Relaxed structures: PbS

The amount of In in PbS was varied, by putting it in place of one Pb atom in cells of 32, 16 and 8 atoms. In each cell the atoms and the lattice relaxed.

In substituting for Pb in PbS (Fm-3m), 6.25% In, spin-polarized, relaxed in PBE (VASP):
{"group": "Im-3m", "cell": {"a": 11.992}, "sites": [["In", "2a", 0, 0, 0], ["Pb", "6b", 0, 0, 0.5], ["Pb", "24h", 0, 0.2495, 0.2495], ["S", "8c", 0.25, 0.25, 0.25], ["S", "12d", 0, 0.25, 0.5], ["S", "12e", 0, 0, 0.2448]]}

In substituting for Pb in PbS (Fm-3m), 6.25% In, spin-polarized, relaxed in LDA (SIESTA):
{"group": "Im-3m", "cell": {"a": 11.725}, "sites": [["In", "2a", 0, 0, 0], ["Pb", "6b", 0, 0, 0.5], ["Pb", "24h", 0, 0.2494, 0.2494], ["S", "8c", 0.25, 0.25, 0.25], ["S", "12d", 0, 0.25, 0.5], ["S", "12e", 0, 0, 0.2482]]}

In substituting for Pb in PbS (Fm-3m), 12.5% In, spin-polarized, relaxed in PBE (VASP):
{"group": "Fm-3m", "cell": {"a": 11.946}, "sites": [["In", "4b", 0, 0, 0.5], ["Pb", "4a", 0, 0, 0], ["Pb", "24d", 0, 0.25, 0.25], ["S", "8c", 0.25, 0.25, 0.25], ["S", "24e", 0, 0, 0.2549]]}

In substituting for Pb in PbS (Fm-3m), 12.5% In, spin-polarized, relaxed in LDA (SIESTA):
{"group": "Fm-3m", "cell": {"a": 11.688}, "sites": [["In", "4a", 0, 0, 0], ["Pb", "4b", 0, 0, 0.5], ["Pb", "24d", 0, 0.25, 0.25], ["S", "8c", 0.25, 0.25, 0.25], ["S", "24e", 0, 0, 0.2438]]}

In substituting for Pb in PbS (Fm-3m), 25% In, relaxed in PBE (VASP):
{"group": "Pm-3m", "cell": {"a": 5.952}, "sites": [["In", "1b", 0.5, 0.5, 0.5], ["Pb", "3d", 0, 0, 0.5], ["S", "1a", 0, 0, 0], ["S", "3c", 0, 0.5, 0.5]]}

In substituting for Pb in PbS (Fm-3m), 25% In, relaxed in LDA (GPAW):
{"group": "Pm-3m", "cell": {"a": 5.775}, "sites": [["In", "1b", 0.5, 0.5, 0.5], ["Pb", "3d", 0, 0, 0.5], ["S", "1a", 0, 0, 0], ["S", "3c", 0, 0.5, 0.5]]}

In substituting for Pb in PbS (Fm-3m), 25% In, relaxed in SCAN (GPAW):
{"group": "Pm-3m", "cell": {"a": 5.89}, "sites": [["In", "1b", 0.5, 0.5, 0.5], ["Pb", "3d", 0, 0, 0.5], ["S", "1a", 0, 0, 0], ["S", "3c", 0, 0.5, 0.5]]}
